Relaxed structures: ScInSi2O7

In ScInSi2O7, one In atom in 4 was replaced by Zn, Sn or Pb. All runs used one cell of 44 atoms, in which the atoms and the lattice relaxed.

Zn substituting for In in ScInSi2O7 (C2), 1 in 4, spin-polarized, relaxed in PBEsol:
{"group": "C2", "cell": {"a": 12.62, "b": 8.566, "c": 10.197, "beta": 111.28}, "sites": [["In", "2b", 0, 0.556, 0.5], ["In", "4c", 0.2491, 0.5567, 0.2495], ["O", "4c", 0.0185, 0.7531, 0.3753], ["O", "4c", 0.0207, 0.2458, 0.8801], ["O", "4c", 0.0598, 0.5924, 0.1669], ["O", "4c", 0.0614, 0.0903, 0.6674], ["O", "4c", 0.067, 0.9093, 0.1689], ["O", "4c", 0.0676, 0.4054, 0.6755], ["O", "4c", 0.1248, 0.2542, 0.3722], ["O", "4c", 0.1256, 0.7618, 0.8762], ["O", "4c", 0.1805, 0.4054, 0.0758], ["O", "4c", 0.1824, 0.9052, 0.5765], ["O", "4c", 0.1887, 0.5897, 0.5804], ["O", "4c", 0.1914, 0.0905, 0.0822], ["O", "4c", 0.2303, 0.2524, 0.8724], ["O", "4c", 0.2325, 0.7531, 0.3732], ["Sc", "2a", 0, 0.435, 0], ["Sc", "2b", 0, 0.938, 0.5], ["Sc", "4c", 0.247, 0.9425, 0.2459], ["Si", "4c", 0.01, 0.7539, 0.2103], ["Si", "4c", 0.0114, 0.2476, 0.7155], ["Si", "4c", 0.239, 0.2491, 0.0369], ["Si", "4c", 0.2398, 0.749, 0.5368], ["Zn", "2a", 0, 0.0561, 0]]}

Sn substituting for In in ScInSi2O7 (C2), 1 in 4, relaxed in PBEsol:
{"group": "C2", "cell": {"a": 12.605, "b": 8.585, "c": 10.251, "beta": 110.31}, "sites": [["In", "2b", 0, 0.5535, 0.5], ["In", "4c", 0.249, 0.0549, 0.7494], ["O", "4c", 0.0158, 0.7496, 0.3769], ["O", "4c", 0.0181, 0.2528, 0.8786], ["O", "4c", 0.0592, 0.0892, 0.6691], ["O", "4c", 0.0601, 0.5924, 0.1683], ["O", "4c", 0.0661, 0.4034, 0.6736], ["O", "4c", 0.076, 0.9073, 0.187], ["O", "4c", 0.1212, 0.7712, 0.8787], ["O", "4c", 0.1263, 0.2555, 0.3694], ["O", "4c", 0.1812, 0.9031, 0.5758], ["O", "4c", 0.1822, 0.407, 0.0758], ["O", "4c", 0.1881, 0.5881, 0.5793], ["O", "4c", 0.1967, 0.0943, 0.0876], ["O", "4c", 0.2325, 0.2514, 0.8735], ["O", "4c", 0.2368, 0.7484, 0.3764], ["Sc", "2a", 0, 0.4415, 0], ["Sc", "2b", 0, 0.9374, 0.5], ["Sc", "4c", 0.2475, 0.4381, 0.7478], ["Si", "4c", 0.0085, 0.248, 0.7144], ["Si", "4c", 0.0114, 0.7514, 0.216], ["Si", "4c", 0.2406, 0.7473, 0.5373], ["Si", "4c", 0.2439, 0.2532, 0.0375], ["Sn", "2a", 0, 0.0542, 0]]}

Pb substituting for In in ScInSi2O7 (C2), 1 in 4, spin-polarized, relaxed in PBEsol:
{"group": "C2", "cell": {"a": 12.631, "b": 8.606, "c": 10.277, "beta": 110.17}, "sites": [["In", "2b", 0, 0.5539, 0.5], ["In", "4c", 0.2486, 0.0545, 0.7493], ["O", "4c", 0.0132, 0.7485, 0.3758], ["O", "4c", 0.02, 0.2582, 0.877], ["O", "4c", 0.0588, 0.0888, 0.6689], ["O", "4c", 0.0595, 0.5924, 0.168], ["O", "4c", 0.0645, 0.4015, 0.6703], ["O", "4c", 0.0826, 0.9056, 0.1968], ["O", "4c", 0.1167, 0.7837, 0.8836], ["O", "4c", 0.1271, 0.2526, 0.3682], ["O", "4c", 0.1808, 0.9017, 0.5755], ["O", "4c", 0.1833, 0.4057, 0.0778], ["O", "4c", 0.1866, 0.5872, 0.5772], ["O", "4c", 0.2081, 0.0954, 0.0944], ["O", "4c", 0.2333, 0.2509, 0.874], ["O", "4c", 0.2381, 0.7465, 0.3776], ["Pb", "2a", 0, 0.0466, 0], ["Sc", "2a", 0, 0.44, 0], ["Sc", "2b", 0, 0.9369, 0.5], ["Sc", "4c", 0.2435, 0.4375, 0.7455], ["Si", "4c", 0.0076, 0.2475, 0.7131], ["Si", "4c", 0.0128, 0.7514, 0.2172], ["Si", "4c", 0.2404, 0.7461, 0.5376], ["Si", "4c", 0.2479, 0.2554, 0.0388]]}
